Relaxed structures: Ti3FeS6

One point defect at a time was put into Ti3FeS6: Fe-on-Ti antisite (site 1 of 2); Fe-on-Ti antisite (site 2 of 2); Ti interstitial. The perfect cell has 40 atoms. Its lattice was held, and the atoms relaxed.

A neutral Fe-on-Ti antisite (site 1 of 2) in Ti3FeS6 (P-31c), 40-atom cell, spin-polarized, relaxed in r2SCAN:
{"group": "P312", "cell": {"a": 6.01, "c": 22.981}, "sites": [["Fe", "1c", "1/3", "2/3", 0], ["Fe", "2g", 0, 0, 0.1247], ["Fe", "2g", 0, 0, 0.3751], ["S", "6l", 0.003, 0.3373, 0.9365], ["S", "6l", 0.004, 0.3385, 0.4367], ["S", "6l", 0.3381, 0.0038, 0.6868], ["S", "6l", 0.3392, 0.0041, 0.1864], ["Ti", "1d", "1/3", "2/3", 0.5], ["Ti", "2h", "1/3", "2/3", 0.1227], ["Ti", "2h", "1/3", "2/3", 0.3755], ["Ti", "2i", "2/3", "1/3", 0.1238], ["Ti", "2i", "2/3", "1/3", 0.2501], ["Ti", "2i", "2/3", "1/3", 0.3741]]}

A neutral Fe-on-Ti antisite (site 1 of 2) in Ti3FeS6 (P-31c), 40-atom cell, spin-polarized, relaxed in PBEsol:
{"group": "P312", "cell": {"a": 5.75, "c": 22.729}, "sites": [["Fe", "1c", "1/3", "2/3", 0], ["Fe", "2g", 0, 0, 0.1167], ["Fe", "2g", 0, 0, 0.3722], ["S", "6l", 0.0022, 0.3273, 0.6908], ["S", "6l", 0.0034, 0.33, 0.9437], ["S", "6l", 0.3197, 0.0006, 0.1808], ["S", "6l", 0.3264, 0.0019, 0.436], ["Ti", "1d", "1/3", "2/3", 0.5], ["Ti", "2h", "1/3", "2/3", 0.1193], ["Ti", "2h", "1/3", "2/3", 0.3729], ["Ti", "2i", "2/3", "1/3", 0.1172], ["Ti", "2i", "2/3", "1/3", 0.2467], ["Ti", "2i", "2/3", "1/3", 0.3729]]}

A neutral Fe-on-Ti antisite (site 2 of 2) in Ti3FeS6 (P-31c), 40-atom cell, spin-polarized, relaxed in r2SCAN:
40
Lattice="6.0103 0 0 -3.0051 5.205 0 0 0 22.9813" pbc="T T T"
Fe 0 0 0.039
Ti 3.005 1.735 0.001
S -0.988 1.786 1.418
S 1.953 3.457 1.418
S -0.965 5.168 1.418
Ti 0 3.47 3.038
S 0.989 1.742 4.313
S -1.991 3.477 4.313
S 1.002 5.191 4.313
Fe 0 0 5.743
Ti 3.005 1.735 5.753
Fe 0 3.47 5.758
S 2.007 0.038 7.14
S 4.974 1.719 7.14
S 2.035 3.448 7.14
Ti 3.005 1.735 8.564
S 3.985 0.021 10.072
S 1.031 1.744 10.072
S 4 3.441 10.072
Fe 0 0 11.488
Ti 3.005 1.735 11.462
Ti 0 3.47 11.495
S -0.995 1.764 12.906
S 1.975 3.462 12.906
S -0.98 5.185 12.906
Ti 0 3.47 14.363
S 0.993 1.76 15.818
S -1.977 3.465 15.818
S 0.984 5.185 15.818
Fe 0 0 17.234
Ti 0 3.47 17.219
Ti 3.005 1.735 17.255
S 2.02 0.019 18.656
S 4.984 1.74 18.656
S 2.012 3.446 18.656
Ti 3.005 1.735 20.101
S 3.993 0.023 21.564
S 1.029 1.735 21.564
S 3.993 3.447 21.564
Ti 0 3.47 22.959

A neutral Fe-on-Ti antisite (site 2 of 2) in Ti3FeS6 (P-31c), 40-atom cell, spin-polarized, relaxed in PBEsol:
40
Lattice="5.7501 0 0 -2.8751 4.9797 0 0 0 22.7295" pbc="T T T"
Fe 0 0 0.047
Ti 2.875 1.66 0.039
Ti 0 3.32 0.018
S 1.862 0.002 1.467
S 4.818 1.612 1.467
S 1.945 3.366 1.467
Ti 0 3.32 2.95
S 0.822 1.637 4.42
S -1.868 3.449 4.42
S 1.046 4.873 4.42
Fe 0 0 5.723
Ti 2.875 1.66 5.662
Fe 0 3.32 5.731
S -0.861 1.66 7.027
S 1.868 3.404 7.027
S -1.007 4.896 7.027
Ti 2.875 1.66 8.449
S 0.921 1.616 9.878
S -1.936 3.374 9.878
S 1.015 4.969 9.878
Fe 0 0 11.301
Ti 2.875 1.66 11.316
Ti 0 3.32 11.297
S 1.856 0.012 12.727
S 4.812 1.601 12.727
S 1.957 3.366 12.727
Ti 0 3.32 14.17
S 3.887 0.013 15.606
S 0.943 1.607 15.606
S 3.796 3.36 15.606
Fe 0 0 17.033
Ti 2.875 1.66 17.033
Ti 0 3.32 17.037
S -0.919 1.619 18.463
S 1.932 3.374 18.463
S -1.013 4.966 18.463
Ti 2.875 1.66 19.895
S 0.92 1.617 21.342
S -1.935 3.375 21.342
S 1.015 4.968 21.342

A neutral Ti interstitial in Ti3FeS6 (P-31c), 40-atom cell, spin-polarized, relaxed in r2SCAN (doubtful):
{"group": "P312", "cell": {"a": 6.01, "c": 22.981}, "sites": [["Fe", "2g", 0, 0, 0.1281], ["Fe", "2g", 0, 0, 0.3754], ["S", "6l", 0.0017, 0.3348, 0.1894], ["S", "6l", 0.0045, 0.3382, 0.6857], ["S", "6l", 0.3327, 0.0021, 0.936], ["S", "6l", 0.3367, 0.0039, 0.4374], ["Ti", "1c", "1/3", "2/3", 0], ["Ti", "1e", "2/3", "1/3", 0], ["Ti", "1f", "2/3", "1/3", 0.5], ["Ti", "2h", "1/3", "2/3", 0.1299], ["Ti", "2h", "1/3", "2/3", 0.251], ["Ti", "2h", "1/3", "2/3", 0.3762], ["Ti", "2i", "2/3", "1/3", 0.1307], ["Ti", "2i", "2/3", "1/3", 0.3764]]}

A neutral Ti interstitial in Ti3FeS6 (P-31c), 40-atom cell, spin-polarized, relaxed in PBEsol:
{"group": "P312", "cell": {"a": 5.75, "c": 22.729}, "sites": [["Fe", "2g", 0, 0, 0.1306], ["Fe", "2g", 0, 0, 0.3769], ["S", "6l", 0.0045, 0.3238, 0.4386], ["S", "6l", 0.3229, 0.004, 0.6854], ["S", "6l", 0.3229, 0.0009, 0.9359], ["S", "6l", 0.3295, 0.0053, 0.1919], ["Ti", "1c", "1/3", "2/3", 0], ["Ti", "1e", "2/3", "1/3", 0], ["Ti", "1f", "2/3", "1/3", 0.5], ["Ti", "2h", "1/3", "2/3", 0.1303], ["Ti", "2h", "1/3", "2/3", 0.2524], ["Ti", "2h", "1/3", "2/3", 0.3767], ["Ti", "2i", "2/3", "1/3", 0.1303], ["Ti", "2i", "2/3", "1/3", 0.3763]]}
